Relaxed structures: BaTe

Films of BaTe with (110) faces were cut to different thicknesses. Each has the bulk's composition, and bare surfaces. The in-plane lattice was held at the bulk's, and all atoms relaxed.

The (110) surface of BaTe (Fm-3m), 17.5 Å film, relaxed in PBE (VASP):
14
Lattice="7.0889 0 0 0 5.0126 0 0 0 28.0378" pbc="T T F"
Te 0 2.506 6.512
Ba 3.544 2.506 6.694
Ba 0 0 8.899
Te 3.544 0 8.985
Te 0 2.506 11.515
Ba 3.544 2.506 11.549
Ba 0 0 14.019
Te 3.544 0 14.019
Te 0 2.506 16.523
Ba 3.544 2.506 16.489
Ba 0 0 19.139
Te 3.544 0 19.053
Ba 3.544 2.506 21.343
Te 0 2.506 21.526

The (110) surface of BaTe (Fm-3m), 22.6 Å film, relaxed in PBE (VASP):
18
Lattice="7.0889 0 0 0 5.0126 0 0 0 33.0504" pbc="T T F"
Te 0 2.506 6.51
Ba 3.544 2.506 6.695
Ba 0 0 8.894
Te 3.544 0 8.985
Te 0 2.506 11.514
Ba 3.544 2.506 11.555
Ba 0 0 14.001
Te 3.544 0 14.018
Te 0 2.506 16.525
Ba 3.544 2.506 16.525
Ba 0 0 19.05
Te 3.544 0 19.033
Te 0 2.506 21.537
Ba 3.544 2.506 21.495
Te 3.544 0 24.066
Ba 0 0 24.156
Ba 3.544 2.506 26.356
Te 0 2.506 26.54
